Relaxed structures: TiSiO4

In TiSiO4, every Ti atom was replaced by Ge, Zr, Sn or Hf. Each began in the structure of TiSiO4, and the atoms and the lattice relaxed within its symmetry.

GeSiO4 (P2), held on the lattice of TiSiO4, relaxed in PBE (VASP):
{"group": "P2", "cell": {"a": 5.925, "b": 5.411, "c": 9.385, "beta": 90.17}, "sites": [["Ge", "1c", 0.5, 0.4977, 0], ["Ge", "2e", 0.1543, 0.7495, 0.2564], ["O", "2e", 0.0186, 0.0095, 0.78], ["O", "2e", 0.0194, 0.4908, 0.7015], ["O", "2e", 0.3149, 0.6915, 0.0996], ["O", "2e", 0.3343, 0.8218, 0.4025], ["O", "2e", 0.3397, 0.3107, 0.8819], ["O", "2e", 0.3435, 0.1771, 0.6052], ["Si", "1d", 0.5, 0.0021, 0.5], ["Si", "2e", 0.1796, 0.2492, 0.7417]]}
